SbFe7O12 (Cm)

The starting structure is that of BiMn7O12 (Cm), with Mn replaced by Fe, and Bi replaced by Sb.

Method
VASP relaxed the atoms and the lattice in PBE+U, with PBE PAW potentials (O, Fe_pv, Sb), a 520 eV cutoff, Gaussian smearing of 0.05 eV, U = 5.3 eV on Fe d and 4×4×4 k-points along the computed cell's own vectors. r2SCAN was run once at that geometry, with no U, from the same starting spins. The spins are collinear and spin–orbit coupling is left out, so no moment has an orbital part. An atom's moment is the part within a sphere round it, so the atoms' moments needn't add up to the cell's. In a test, such moments on V to Ni lay typically 0.2 to 0.4 μB from measured ordered moments. In a test, a search of spin orders like the one below ended with antiparallel spins for three in four known antiferromagnets, and with parallel ones for seven in eight ferromagnets.

Computing times, on virtual CPUs of a shared Intel Xeon server
Method | k-points | Work | Runs | Total CPU time
PBE+U (VASP) | 4×4×4 | 1 cell of 20 atoms, relaxed | 7 | 2.3 h
r2SCAN (VASP) | 4×4×4 | 1 cell of 20 atoms, fixed geometry | 1 | 47 min
A total includes any relaxation, mostly from another method's geometry, and further runs for band edges, spin states, other properties or references, whose cells and meshes can differ.

A machine-learned potential finds that the relaxed structure, once disturbed, distorts and gains about 23 meV per atom or more. The PBE+U formation energy is against the pure elements, each relaxed by the same method but with no U on Fe. It includes the fitted corrections of Wang et al. (2021) that the Materials Project uses: −0.687 eV for each O and −2.256 eV for each Fe. In a test on known compounds, such values lay typically 0.05 eV per atom from measured enthalpies, and over 0.18 in one case of ten. It doesn't show whether the crystal is stable against other compounds.

Structure
The crystal is monoclinic, Cm (No. 8), with a = 10.618 Å, b = 7.610 Å, c = 7.568 Å, β = 134.3°. These and the sites are of the conventional cell, and the computed one has 20 atoms.

Element | Site | Position | Spin moment in PBE+U (μB) | Spin moment in r2SCAN (μB)
O | 2a | 0.8452, 0, 0.5248 | −0.06 | −0.07
O | 2a | 0.2219, 0, 0.8756 | 0.29 | 0.37
O | 2a | 0.1814, 0, 0.4696 | 0.01 | 0.02
O | 2a | 0.8387, 0, 0.1395 | 0.25 | 0.31
O | 4b | 0.4946, 0.1708, 0.7982 | −0.01 | −0.02
O | 4b | 0.2918, 0.1687, 0.2892 | −0.04 | −0.04
O | 4b | 0.0084, 0.2977, 0.1732 | 0.10 | 0.13
O | 4b | 0.1647, 0.3103, 0.6658 | −0.05 | −0.08
Fe | 2a | 0.0175, 0, 0.5120 | 4.27 | 4.04
Fe | 2a | 0.4582, 0, 0.9676 | 4.26 | 4.04
Fe | 2a | 0.4909, 0, 0.5654 | −4.26 | −4.05
Fe | 4b | 0.2533, 0.2761, 0.5117 | −4.24 | −3.98
Fe | 4b | 0.2541, 0.2548, 0.0021 | 4.28 | 4.07
Sb | 2a | 0.0611, 0, 0.1070 | 0.01 | 0.01

Results
Property | Method and value
Net spin moment of the 20-atom cell | PBE+U gives 5.00 μB, r2SCAN gives 4.99 μB
Formation energy | PBE+U gives −1.594 eV/atom
Volume | PBE+U gives 10.93 Å³ per atom

In PBE+U the state given has antiparallel spins that don't cancel, and a gap at the computed k-points. Its spins started with sizes of 5 μB on Fe. The crystal was first relaxed from a start with parallel spins, and two other patterns of signs were then tried at that geometry. The lower lay 122 meV per atom of Fe below the first state, so it was relaxed in its turn and is the one given. The first had parallel spins, with a net moment of 35.00 μB for this cell. An order that wasn't tried may lie lower. The relaxation kept the symmetry of the atoms and their starting spins. Any distortions of under 0.02 Å were then averaged out.